Crystal record: In5N2P3 (R3m)

The starting structure is that of InP (F-43m), with 2/5 of the P replaced by N in one ordered arrangement.

Method
r2SCAN: meta-GGA DFT (our DFT code), gave the structure
PBEsol: plane-wave DFT (our DFT code), relaxed for itself
MACE-MPA-0: machine-learned potential, relaxed for itself

Computing times, on virtual CPUs of a shared Intel Xeon (Granite Rapids) server
Method | k-points | One run
r2SCAN (our DFT code) | 10×10×10 | 88 s on 8 CPUs
r2SCAN (VASP) | 10×10×10 | not given
PBEsol (our DFT code) | 10×10×10 | 2.2 min on 4 CPUs
r2SCAN+D3(BJ) (our DFT code) | 10×10×10 | 5.2 min on 1 CPU
MACE-MPA-0 | n/a | under 1 s on 1 CPU
One run is the wall time to compute the 10-atom cell from scratch, at fixed geometry with those k-points, plus any analysis of its bands, orbitals and charges, which differs between methods.

The formation energy's elemental references include orthorhombic P. The density of states is a broadened average over interpolated bands, and can be 20% or more from the value at the Fermi level itself.

Structure
{"space_group": "R3m (No. 160, hexagonal axes)", "abc_angstrom": [3.913, 3.913, 48.536], "angles": [90, 90, 120], "sites": [["N", "3a", 0, 0, 0.4517], ["N", "3a", 0, 0, 0.2485], ["P", "3a", 0, 0, 0.0525], ["P", "3a", 0, 0, 0.8494], ["P", "3a", 0, 0, 0.6461], ["In", "3a", 0, 0, 0.0005], ["In", "3a", 0, 0, 0.4071], ["In", "3a", 0, 0, 0.797], ["In", "3a", 0, 0, 0.2037], ["In", "3a", 0, 0, 0.5935]]}

Properties
Property | r2SCAN | PBEsol | MACE-MPA-0
Formation energy (eV/atom) | −0.079 | 0.044 | 0.019
Volume per atom (Å³) | 21.46 | 21.18 | 21.93
Bulk modulus (GPa) | n/a | n/a | 77
Density of states at E_F (states/eV per atom) | 0.07 | 0.10 | n/a

It has no band gap in r2SCAN.

Stability
At 0 K, MACE-MPA-0 finds no imaginary vibration in a supercell of 40 atoms.